Relaxed structures: CdGeO3

In CdGeO3, one Ge atom in 8 was replaced by Si, Ga or Bi. All runs used one cell of 40 atoms, in which the atoms and the lattice relaxed.

CdGeO3 (Pnma), relaxed in r2SCAN:
{"group": "Pnma", "cell": {"a": 5.279, "b": 7.446, "c": 5.225}, "sites": [["Cd", "4c", 0.0347, 0.25, 0.492], ["Ge", "4a", 0, 0, 0], ["O", "4c", 0.0254, 0.75, 0.0874], ["O", "8d", 0.2106, 0.5459, 0.7069]]}

CdGeO3 (Pnma), relaxed in r2SCAN+rVV10:
{"group": "Pnma", "cell": {"a": 5.264, "b": 7.425, "c": 5.212}, "sites": [["Cd", "4c", 0.0348, 0.25, 0.4921], ["Ge", "4a", 0, 0, 0], ["O", "4c", 0.0251, 0.75, 0.0873], ["O", "8d", 0.2102, 0.5458, 0.7066]]}

Si substituting for Ge in CdGeO3 (Pnma), 1 in 8, relaxed in r2SCAN:
40
Lattice="-5.2524 -0.0028 -5.2051 5.2525 0.0045 -5.2052 -0.0052 -7.4114 0.0012" pbc="T T T"
O 0.111 -1.787 -9.999
O -1.089 -7.108 -8.947
O -1.087 -4.014 -8.875
Cd 0.157 -5.58 -7.867
Cd -0.176 -1.843 -7.797
O -2.723 -5.565 -7.359
O 2.467 -5.564 -7.368
O 1.102 -3.356 -6.736
O 1.136 -0.355 -6.712
O -1.533 -3.357 -6.278
O 3.722 -3.398 -6.266
O -1.503 -0.353 -6.309
O 3.798 -0.307 -6.254
O -0.135 -5.562 -5.67
Cd 2.468 -1.836 -5.251
Cd -2.473 -5.574 -5.158
Cd 2.817 -5.574 -5.169
Ge -0.003 -3.705 -5.205
Cd -2.822 -1.836 -5.24
Ge 0 0.001 -5.205
O 0.13 -1.848 -4.739
O -3.803 -7.103 -4.155
O 1.498 -7.056 -4.1
O 1.528 -4.052 -4.132
O -3.727 -4.012 -4.143
O -1.141 -7.055 -3.697
O -1.107 -4.054 -3.673
O 2.718 -1.845 -3.05
O -2.472 -1.846 -3.041
Cd 0.171 -5.567 -2.612
Ge -2.629 -3.707 -2.602
Ge 2.624 -3.703 -2.602
Ge -2.626 -0.001 -2.603
Ge 2.626 0.002 -2.603
Cd -0.162 -1.829 -2.542
O 1.082 -3.396 -1.534
O 1.084 -0.301 -1.462
O -0.116 -5.623 -0.41
Ge -0.003 -3.706 0.001
Si 0 0 0

Si substituting for Ge in CdGeO3 (Pnma), 1 in 8, relaxed in PBEsol:
40
Lattice="-5.2609 -0.0033 -5.2093 5.2615 0.0053 -5.21 -0.0061 -7.4309 0.0014" pbc="T T T"
O 0.128 -1.788 -9.983
O -1.084 -7.107 -8.949
O -1.08 -4.046 -8.872
Cd 0.167 -5.597 -7.878
Cd -0.188 -1.848 -7.799
O -2.749 -5.579 -7.339
O 2.45 -5.578 -7.349
O 1.096 -3.345 -6.751
O 1.132 -0.378 -6.726
O 3.719 -3.386 -6.261
O -1.544 -3.347 -6.273
O -1.511 -0.376 -6.306
O 3.801 -0.328 -6.249
O -0.155 -5.577 -5.699
Cd 2.461 -1.839 -5.262
Cd -2.467 -5.59 -5.156
Cd 2.833 -5.588 -5.169
Ge -0.003 -3.714 -5.209
Cd -2.839 -1.841 -5.249
Ge 0 0.001 -5.21
O 0.15 -1.852 -4.719
O -3.807 -7.101 -4.169
O -3.724 -4.043 -4.157
O 1.505 -7.053 -4.112
O 1.538 -4.082 -4.145
O -1.138 -7.051 -3.692
O -1.102 -4.084 -3.666
O -2.456 -1.85 -3.069
O 2.744 -1.849 -3.079
Cd 0.182 -5.581 -2.619
Ge -2.633 -3.717 -2.604
Ge 2.628 -3.713 -2.604
Ge -2.63 -0.002 -2.605
Ge 2.631 0.003 -2.605
Cd -0.173 -1.832 -2.54
O 1.075 -3.383 -1.546
O 1.079 -0.321 -1.469
O -0.134 -5.641 -0.435
Ge -0.003 -3.715 0.001
Si 0 0 0

Si substituting for Ge in CdGeO3 (Pnma), 1 in 8, relaxed in r2SCAN+rVV10:
40
Lattice="-5.2377 -0.0025 -5.1924 5.2378 0.0042 -5.1925 -0.0047 -7.3904 0.0012" pbc="T T T"
O 0.109 -1.783 -9.975
O -1.085 -7.089 -8.925
O -1.082 -4.002 -8.852
Cd 0.157 -5.564 -7.847
Cd -0.176 -1.838 -7.778
O 2.462 -5.548 -7.35
O -2.713 -5.549 -7.341
O 1.097 -3.347 -6.72
O 1.13 -0.353 -6.696
O 3.709 -3.388 -6.25
O -1.531 -3.349 -6.261
O -1.5 -0.352 -6.292
O 3.785 -0.305 -6.239
O -0.132 -5.546 -5.656
Cd 2.809 -5.558 -5.157
Ge -0.002 -3.694 -5.192
Cd -2.814 -1.831 -5.227
Cd 2.461 -1.831 -5.238
Ge 0 0.001 -5.192
Cd -2.466 -5.558 -5.146
O 0.128 -1.843 -4.728
O -3.789 -7.084 -4.145
O 1.496 -7.037 -4.091
O -3.714 -4 -4.134
O 1.526 -4.04 -4.123
O -1.135 -7.035 -3.688
O -1.102 -4.042 -3.663
O -2.466 -1.841 -3.034
O 2.709 -1.84 -3.043
Cd 0.171 -5.551 -2.606
Ge -2.621 -3.696 -2.596
Ge 2.617 -3.693 -2.596
Ge -2.619 -0.001 -2.596
Ge 2.619 0.002 -2.596
Cd -0.162 -1.824 -2.537
O 1.078 -3.387 -1.531
O 1.08 -0.3 -1.459
O -0.113 -5.606 -0.409
Ge -0.002 -3.695 0.001
Si 0 0 0

Si substituting for Ge in CdGeO3 (Pnma), 1 in 8, relaxed in HSE06:
40
Lattice="-5.2459 -0.0039 -5.1936 5.2461 0.0058 -5.1939 -0.0068 -7.4047 0.0013" pbc="T T T"
O 0.113 -1.786 -9.976
O -1.09 -7.101 -8.929
O -1.086 -4.011 -8.856
Cd 0.152 -5.576 -7.85
Cd -0.172 -1.84 -7.78
O 2.462 -5.558 -7.352
O -2.723 -5.561 -7.343
O 1.1 -3.352 -6.721
O 1.136 -0.353 -6.695
O -1.533 -3.355 -6.264
O 3.717 -3.393 -6.253
O -1.5 -0.352 -6.297
O 3.794 -0.306 -6.242
O -0.137 -5.557 -5.658
Cd 2.81 -5.57 -5.158
Ge -0.003 -3.701 -5.193
Cd -2.816 -1.833 -5.229
Cd 2.47 -1.833 -5.239
Ge 0 0.001 -5.194
Cd -2.476 -5.57 -5.147
O 0.13 -1.846 -4.729
O -3.8 -7.096 -4.144
O 1.494 -7.05 -4.089
O -3.723 -4.01 -4.133
O 1.526 -4.048 -4.122
O -1.142 -7.049 -3.691
O -1.107 -4.05 -3.666
O -2.468 -1.844 -3.034
O 2.717 -1.842 -3.044
Cd 0.165 -5.563 -2.606
Ge -2.626 -3.704 -2.596
Ge 2.62 -3.699 -2.596
Ge -2.623 -0.002 -2.597
Ge 2.623 0.003 -2.597
Cd -0.159 -1.827 -2.536
O 1.08 -3.392 -1.53
O 1.083 -0.302 -1.457
O -0.119 -5.617 -0.411
Ge -0.003 -3.702 0.001
Si 0 0 0

Ga substituting for Ge in CdGeO3 (Pnma), 1 in 8, spin-polarized, relaxed in r2SCAN:
40
Lattice="-5.3015 0.0028 -5.2343 5.3023 -0.0027 -5.2351 0.004 -7.4613 0.0001" pbc="T T T"
O 0.139 -1.933 -10.013
O -1.157 -7.117 -8.89
O -1.131 -4.094 -8.927
Cd 0.199 -5.616 -7.91
Cd -0.184 -1.859 -7.825
O -2.806 -5.578 -7.384
O 2.529 -5.58 -7.373
O 1.115 -3.376 -6.767
O 1.09 -0.338 -6.771
O 3.727 -0.343 -6.374
O -1.53 -3.376 -6.31
O 3.769 -3.36 -6.338
O -1.537 -0.337 -6.292
O -0.143 -5.589 -5.705
Cd 2.471 -1.854 -5.281
Cd -2.865 -1.848 -5.289
Cd -2.467 -5.608 -5.188
Cd 2.87 -5.613 -5.181
Ge 0.002 -3.731 -5.235
Ge 0 0 -5.235
O 0.148 -1.872 -4.764
O 1.542 -7.124 -4.177
O 1.535 -4.086 -4.159
O -3.723 -7.118 -4.095
O -3.764 -4.101 -4.131
O -1.085 -7.123 -3.699
O -1.11 -4.085 -3.703
O -2.524 -1.882 -3.096
O 2.811 -1.884 -3.086
Cd 0.189 -5.603 -2.645
Ge -2.649 -3.729 -2.617
Ge 2.653 -3.732 -2.618
Cd -0.195 -1.845 -2.559
Ge -2.651 0.001 -2.617
Ge 2.651 -0.001 -2.618
O 1.162 -0.344 -1.579
O 1.135 -3.367 -1.542
O -0.134 -5.528 -0.456
Ge 0.002 -3.731 0
Ga 0 0 0

Ga substituting for Ge in CdGeO3 (Pnma), 1 in 8, spin-polarized, relaxed in PBEsol:
40
Lattice="-5.3077 0.0037 -5.2365 5.3095 -0.0036 -5.2383 0.0052 -7.4797 0.0001" pbc="T T T"
O 0.16 -1.936 -9.995
O -1.148 -7.116 -8.889
O -1.126 -4.126 -8.926
Cd 0.211 -5.632 -7.918
Cd -0.192 -1.863 -7.826
O -2.828 -5.592 -7.362
O 2.516 -5.594 -7.352
O 1.114 -3.363 -6.777
O 1.083 -0.357 -6.786
O 3.727 -0.363 -6.367
O -1.535 -3.36 -6.306
O 3.772 -3.345 -6.336
O -1.547 -0.356 -6.286
O -0.164 -5.603 -5.733
Cd -2.88 -1.851 -5.296
Cd 2.467 -1.857 -5.289
Cd -2.46 -5.623 -5.185
Cd 2.887 -5.628 -5.178
Ge 0.003 -3.74 -5.237
Ge 0.001 0 -5.237
O 0.171 -1.877 -4.742
O 1.554 -7.123 -4.189
O 1.542 -4.12 -4.168
O -3.72 -7.117 -4.107
O -3.765 -4.135 -4.139
O -1.076 -7.123 -3.689
O -1.107 -4.117 -3.698
O -2.509 -1.885 -3.123
O 2.835 -1.888 -3.112
Cd 0.199 -5.616 -2.649
Ge -2.651 -3.738 -2.618
Ge 2.657 -3.742 -2.619
Cd -0.204 -1.848 -2.556
Ge -2.654 0.002 -2.618
Ge 2.655 -0.002 -2.619
O 1.155 -0.363 -1.586
O 1.133 -3.354 -1.549
O -0.153 -5.544 -0.48
Ge 0.003 -3.74 0
Ga 0 0 0

Ga substituting for Ge in CdGeO3 (Pnma), 1 in 8, spin-polarized, relaxed in r2SCAN+rVV10:
40
Lattice="-5.2867 0.0024 -5.2219 5.2872 -0.002 -5.2223 0.0032 -7.4375 0.0003" pbc="T T T"
O 0.136 -1.925 -9.989
O -1.152 -7.095 -8.869
O -1.125 -4.08 -8.905
Cd 0.198 -5.598 -7.89
Cd -0.184 -1.852 -7.807
O -2.797 -5.561 -7.366
O 2.522 -5.562 -7.356
O 1.109 -3.367 -6.752
O 1.086 -0.336 -6.755
O 3.716 -0.34 -6.356
O -1.529 -3.365 -6.294
O 3.755 -3.352 -6.32
O -1.535 -0.337 -6.277
O -0.142 -5.572 -5.691
Cd -2.859 -1.842 -5.275
Cd 2.465 -1.847 -5.268
Cd -2.461 -5.59 -5.176
Cd 2.862 -5.595 -5.169
Ge 0.002 -3.719 -5.222
Ge 0 0 -5.222
O 0.146 -1.866 -4.753
O 1.538 -7.1 -4.167
O 1.533 -4.072 -4.15
O -3.712 -7.097 -4.088
O -3.751 -4.086 -4.123
O -1.082 -7.101 -3.689
O -1.105 -4.071 -3.692
O -2.518 -1.875 -3.088
O 2.8 -1.877 -3.078
Cd 0.188 -5.585 -2.637
Ge -2.642 -3.718 -2.611
Ge 2.645 -3.72 -2.611
Cd -0.195 -1.839 -2.554
Ge -2.643 0.001 -2.611
Ge 2.644 -0.001 -2.611
O 1.156 -0.342 -1.575
O 1.129 -3.357 -1.539
O -0.132 -5.513 -0.455
Ge 0.002 -3.719 0
Ga 0 0 0

Ga substituting for Ge in CdGeO3 (Pnma), 1 in 8, spin-polarized, relaxed in HSE06:
40
Lattice="-5.2933 0.0035 -5.2215 5.297 -0.0037 -5.2251 0.0051 -7.4614 -0.0002" pbc="T T T"
O 0.151 -1.936 -9.992
O -1.155 -7.117 -8.87
O -1.125 -4.089 -8.908
Cd 0.199 -5.615 -7.888
Cd -0.175 -1.86 -7.809
O -2.799 -5.578 -7.368
O 2.531 -5.581 -7.358
O 1.115 -3.38 -6.751
O 1.091 -0.338 -6.753
O 3.723 -0.347 -6.365
O -1.527 -3.377 -6.298
O 3.766 -3.36 -6.327
O -1.532 -0.34 -6.282
O -0.142 -5.59 -5.691
Cd -2.853 -1.851 -5.273
Cd 2.474 -1.857 -5.269
Cd -2.465 -5.604 -5.178
Cd 2.862 -5.61 -5.174
Ge 0.004 -3.731 -5.223
Ge 0.002 0 -5.223
O 0.151 -1.871 -4.756
O 1.541 -7.122 -4.165
O -3.715 -7.114 -4.081
O -3.757 -4.101 -4.119
O 1.536 -4.085 -4.149
O -1.082 -7.124 -3.694
O -1.106 -4.082 -3.696
O -2.522 -1.881 -3.088
O 2.808 -1.884 -3.079
Cd 0.184 -5.602 -2.637
Ge -2.644 -3.729 -2.611
Ge 2.651 -3.733 -2.613
Cd -0.191 -1.847 -2.559
Ge -2.647 0.002 -2.611
Ge 2.648 -0.002 -2.613
O 1.163 -0.345 -1.576
O 1.134 -3.372 -1.539
O -0.142 -5.525 -0.454
Ge 0.003 -3.731 0
Ga 0 0 0

Bi substituting for Ge in CdGeO3 (Pnma), 1 in 8, spin-polarized, relaxed in r2SCAN:
40
Lattice="-5.3786 0.0266 -5.3026 5.3664 -0.0332 -5.2903 0.0423 -7.5818 -0.0047" pbc="T T T"
O 0.222 -2.085 -10.005
O -1.19 -4.219 -9.06
O -1.168 -7.104 -8.863
Cd 0.25 -5.621 -7.921
Cd -0.19 -1.933 -7.812
O -2.927 -5.66 -7.467
O 2.62 -5.66 -7.44
O 1.015 -0.281 -6.924
O 1.149 -3.473 -6.832
O -1.509 -3.472 -6.406
O 3.857 -3.353 -6.427
O 3.598 -0.429 -6.443
O -1.606 -0.31 -6.307
O -0.123 -5.672 -5.717
Cd -2.807 -1.948 -5.356
Cd -2.413 -5.625 -5.285
Ge 0.015 -3.794 -5.299
Cd 2.443 -1.963 -5.312
Ge -0.006 -0.003 -5.296
Cd 2.837 -5.64 -5.242
O 0.153 -1.916 -4.881
O 1.636 -7.278 -4.291
O -3.568 -7.159 -4.155
O -3.827 -4.236 -4.171
O 1.539 -4.117 -4.191
O -1.119 -4.115 -3.766
O -0.985 -7.307 -3.673
O -2.59 -1.928 -3.157
O 2.957 -1.929 -3.131
Cd 0.22 -5.656 -2.786
Ge -2.668 -3.778 -2.654
Cd -0.22 -1.968 -2.677
Ge -2.689 0.013 -2.651
Ge 2.704 -3.807 -2.647
Ge 2.683 -0.017 -2.645
O 1.198 -0.485 -1.734
O 1.22 -3.369 -1.538
O -0.192 -5.503 -0.593
Ge 0.021 -3.791 -0.002
Bi 0 0 0

Bi substituting for Ge in CdGeO3 (Pnma), 1 in 8, spin-polarized, relaxed in PBEsol:
40
Lattice="-5.3854 0.0292 -5.305 5.3736 -0.0359 -5.2931 0.046 -7.5982 -0.0048" pbc="T T T"
O 0.247 -2.087 -9.991
O -1.183 -4.243 -9.058
O -1.162 -7.096 -8.867
Cd 0.261 -5.632 -7.93
Cd -0.2 -1.934 -7.813
O -2.943 -5.673 -7.448
O 2.6 -5.673 -7.424
O 1.007 -0.294 -6.943
O 1.147 -3.456 -6.844
O -1.517 -3.453 -6.4
O 3.864 -3.341 -6.423
O 3.59 -0.44 -6.43
O -1.61 -0.332 -6.306
O -0.146 -5.685 -5.746
Cd -2.821 -1.946 -5.363
Cd -2.409 -5.633 -5.285
Ge 0.017 -3.802 -5.301
Cd 2.443 -1.972 -5.318
Ge -0.006 -0.003 -5.299
Cd 2.855 -5.659 -5.24
O 0.18 -1.92 -4.857
O 1.645 -7.273 -4.296
O -3.556 -7.165 -4.173
O -3.83 -4.264 -4.18
O 1.551 -4.152 -4.203
O -1.113 -4.149 -3.759
O -0.973 -7.311 -3.66
O -2.565 -1.932 -3.179
O 2.977 -1.932 -3.155
Cd 0.234 -5.67 -2.79
Ge -2.67 -3.785 -2.655
Cd -0.226 -1.973 -2.673
Ge -2.693 0.015 -2.653
Ge 2.71 -3.817 -2.649
Ge 2.687 -0.018 -2.647
O 1.196 -0.509 -1.735
O 1.217 -3.362 -1.545
O -0.213 -5.518 -0.612
Ge 0.023 -3.799 -0.002
Bi 0 0 0

Bi substituting for Ge in CdGeO3 (Pnma), 1 in 8, spin-polarized, relaxed in r2SCAN+rVV10:
40
Lattice="-5.3628 0.0249 -5.289 5.35 -0.0312 -5.2761 0.0398 -7.5565 -0.0045" pbc="T T T"
O 0.22 -2.076 -9.976
O -1.185 -4.206 -9.036
O -1.163 -7.079 -8.838
Cd 0.249 -5.602 -7.9
Cd -0.191 -1.924 -7.791
O -2.92 -5.642 -7.448
O 2.615 -5.643 -7.421
O 1.011 -0.279 -6.906
O 1.142 -3.464 -6.816
O -1.509 -3.463 -6.388
O 3.841 -3.341 -6.408
O 3.587 -0.429 -6.424
O -1.605 -0.308 -6.29
O -0.121 -5.655 -5.7
Cd -2.408 -5.608 -5.273
Ge 0.013 -3.781 -5.285
Cd 2.435 -1.955 -5.297
Cd -2.802 -1.941 -5.341
Ge -0.006 -0.003 -5.283
Cd 2.829 -5.622 -5.228
O 0.148 -1.908 -4.87
O 1.632 -7.255 -4.279
O -3.814 -4.222 -4.161
O 1.536 -4.1 -4.181
O -3.56 -7.134 -4.146
O -1.115 -4.099 -3.754
O -0.984 -7.284 -3.663
O -2.588 -1.92 -3.149
O 2.947 -1.92 -3.122
Cd 0.218 -5.638 -2.779
Cd -0.222 -1.961 -2.67
Ge -2.662 -3.766 -2.647
Ge 2.695 -3.794 -2.64
Ge -2.681 0.012 -2.645
Ge 2.675 -0.016 -2.638
O 1.19 -0.484 -1.731
O 1.212 -3.357 -1.533
O -0.193 -5.486 -0.594
Ge 0.02 -3.778 -0.002
Bi 0 0 0

Bi substituting for Ge in CdGeO3 (Pnma), 1 in 8, spin-polarized, relaxed in HSE06:
40
Lattice="-5.3688 0.0286 -5.2904 5.3564 -0.0353 -5.2779 0.0452 -7.5723 -0.0048" pbc="T T T"
O 0.215 -2.082 -9.986
O -1.19 -4.214 -9.044
O -1.161 -7.102 -8.842
Cd 0.246 -5.613 -7.902
Cd -0.185 -1.931 -7.796
O -2.918 -5.648 -7.451
O 2.617 -5.654 -7.422
O 1.013 -0.285 -6.904
O 1.148 -3.471 -6.813
O -1.502 -3.466 -6.394
O 3.852 -3.352 -6.417
O 3.595 -0.429 -6.431
O -1.604 -0.31 -6.291
O -0.124 -5.665 -5.704
Cd -2.412 -5.617 -5.273
Ge 0.016 -3.79 -5.287
Cd 2.445 -1.962 -5.3
Cd -2.795 -1.947 -5.343
Ge -0.006 -0.003 -5.284
Cd 2.828 -5.632 -5.23
O 0.156 -1.914 -4.869
O 1.637 -7.269 -4.282
O -3.819 -4.227 -4.156
O 1.535 -4.113 -4.179
O -3.562 -7.15 -4.142
O -1.116 -4.108 -3.76
O -0.98 -7.294 -3.669
O -2.584 -1.925 -3.151
O 2.95 -1.931 -3.122
Cd 0.218 -5.648 -2.777
Cd -0.213 -1.967 -2.671
Ge -2.662 -3.772 -2.648
Ge 2.701 -3.804 -2.641
Ge -2.684 0.014 -2.645
Ge 2.678 -0.018 -2.639
O 1.194 -0.477 -1.731
O 1.223 -3.365 -1.529
O -0.182 -5.497 -0.587
Ge 0.023 -3.786 -0.002
Bi 0 0 0
